Relaxed structures: NiHf

In NiHf, every Hf atom was replaced by Sc, Cr or Nb. Each began in the structure of NiHf, and the atoms and the lattice relaxed within its symmetry.

NiHf (P21/m), relaxed in PBEsol (our DFT code):
{"group": "P2_1/m", "cell": {"a": 3.212, "b": 4.026, "c": 5.087, "beta": 107.12}, "sites": [["Hf", "2e", 0.1344, 0.25, 0.2798], ["Ni", "2e", 0.4194, 0.25, 0.8329]]}

NiHf (P21/m), relaxed in AM05 (VASP):
{"group": "P2_1/m", "cell": {"a": 3.194, "b": 4.029, "c": 5.062, "beta": 106.62}, "sites": [["Hf", "2e", 0.1318, 0.25, 0.2795], ["Ni", "2e", 0.4211, 0.25, 0.8332]]}

NiHf (P21/m), relaxed in BEEF-vdW (VASP):
{"group": "P2_1/m", "cell": {"a": 3.248, "b": 4.101, "c": 5.141, "beta": 106.85}, "sites": [["Hf", "2e", 0.1335, 0.25, 0.2806], ["Ni", "2e", 0.4197, 0.25, 0.832]]}

NiHf (P21/m), relaxed in r2SCAN (our DFT code):
{"group": "P2_1/m", "cell": {"a": 3.216, "b": 4.046, "c": 5.127, "beta": 106.67}, "sites": [["Hf", "2e", 0.1325, 0.25, 0.2788], ["Ni", "2e", 0.42, 0.25, 0.8326]]}

NiHf (P21/m), relaxed in HSE06 (our DFT code):
{"group": "P2_1/m", "cell": {"a": 3.176, "b": 4.107, "c": 5.116, "beta": 105.49}, "sites": [["Hf", "2e", 0.1272, 0.25, 0.2768], ["Ni", "2e", 0.4226, 0.25, 0.8328]]}

NiSc (Cmcm), relaxed in PBEsol (our DFT code):
{"group": "Cmcm", "cell": {"a": 3.32, "b": 9.321, "c": 4.112}, "sites": [["Ni", "4c", 0, 0.4235, 0.75], ["Sc", "4c", 0, 0.1406, 0.75]]}

NiSc (started in Cmcm), relaxed in AM05 (VASP):
{"group": "P2_1/m", "cell": {"a": 3.305, "b": 4.132, "c": 4.956, "beta": 109.44}, "sites": [["Ni", "2e", 0.4237, 0.75, 0.8469], ["Sc", "2e", 0.1402, 0.75, 0.2807]]}

NiSc (Cmcm), relaxed in BEEF-vdW (VASP):
{"group": "Cmcm", "cell": {"a": 3.341, "b": 9.497, "c": 4.209}, "sites": [["Ni", "4c", 0, 0.421, 0.75], ["Sc", "4c", 0, 0.1398, 0.75]]}

NiSc (started in Cmcm), relaxed in HSE06 (our DFT code):
{"group": "P2_1/m", "cell": {"a": 3.297, "b": 4.258, "c": 4.933, "beta": 109.49}, "sites": [["Ni", "2e", 0.4203, 0.25, 0.8405], ["Sc", "2e", 0.1375, 0.25, 0.2751]]}

NiCr (Pmma), relaxed in PBEsol (our DFT code):
{"group": "Pmma", "cell": {"a": 3.99, "b": 2.417, "c": 4.417}, "sites": [["Cr", "2e", 0.25, 0, 0.6601], ["Ni", "2f", 0.25, 0.5, 0.1566]]}

NiCr (started in Pmma), relaxed in AM05 (VASP):
{"group": "P2_1/m", "cell": {"a": 2.412, "b": 3.983, "c": 4.411, "beta": 90.08}, "sites": [["Cr", "2e", 0.0018, 0.75, 0.34], ["Ni", "2e", 0.4997, 0.75, 0.8436]]}

NiCr (started in Pmma), relaxed in BEEF-vdW (VASP):
{"group": "P2_1/m", "cell": {"a": 2.454, "b": 4.052, "c": 4.495, "beta": 90.04}, "sites": [["Cr", "2e", 0.0013, 0.75, 0.342], ["Ni", "2e", 0.4997, 0.75, 0.844]]}

NiNb (P21/m), relaxed in AM05 (VASP):
{"group": "P2_1/m", "cell": {"a": 2.691, "b": 4.325, "c": 4.747, "beta": 94.51}, "sites": [["Nb", "2e", 0.0803, 0.25, 0.3095], ["Ni", "2e", 0.4975, 0.75, 0.1644]]}

NiNb (P21/m), relaxed in BEEF-vdW (VASP):
{"group": "P2_1/m", "cell": {"a": 2.738, "b": 4.402, "c": 4.821, "beta": 94.5}, "sites": [["Nb", "2e", 0.0812, 0.25, 0.31], ["Ni", "2e", 0.4969, 0.75, 0.1656]]}

NiNb (P21/m), relaxed in vdW-DF-cx (SIESTA):
{"group": "P2_1/m", "cell": {"a": 2.704, "b": 4.335, "c": 4.769, "beta": 94.53}, "sites": [["Nb", "2e", 0.08, 0.25, 0.3104], ["Ni", "2e", 0.4982, 0.75, 0.1639]]}

NiNb (P21/m), held on the lattice of NiHf, relaxed in PBEsol (our DFT code):
{"group": "P2_1/m", "cell": {"a": 3.211, "b": 4.026, "c": 5.087, "beta": 107.13}, "sites": [["Nb", "2e", 0.1408, 0.25, 0.2894], ["Ni", "2e", 0.4282, 0.25, 0.8506]]}

NiNb (P21/m), held on the lattice of NiHf, relaxed in AM05 (VASP):
{"group": "P2_1/m", "cell": {"a": 3.194, "b": 4.029, "c": 5.062, "beta": 106.62}, "sites": [["Nb", "2e", 0.1395, 0.25, 0.2906], ["Ni", "2e", 0.4299, 0.25, 0.8516]]}

NiNb (P21/m), held on the lattice of NiHf, relaxed in BEEF-vdW (VASP):
{"group": "P2_1/m", "cell": {"a": 3.248, "b": 4.102, "c": 5.141, "beta": 106.84}, "sites": [["Nb", "2e", 0.1407, 0.25, 0.2923], ["Ni", "2e", 0.4285, 0.25, 0.8495]]}

NiNb (P21/m), held on the lattice of NiHf, relaxed in r2SCAN (our DFT code):
{"group": "P2_1/m", "cell": {"a": 3.216, "b": 4.046, "c": 5.127, "beta": 106.67}, "sites": [["Nb", "2e", 0.1398, 0.25, 0.2881], ["Ni", "2e", 0.4291, 0.25, 0.8506]]}

NiNb (P21/m), held on the lattice of NiHf, relaxed in HSE06 (our DFT code):
{"group": "P2_1/m", "cell": {"a": 3.176, "b": 4.106, "c": 5.116, "beta": 105.46}, "sites": [["Nb", "2e", 0.1382, 0.25, 0.2871], ["Ni", "2e", 0.4317, 0.25, 0.8523]]}
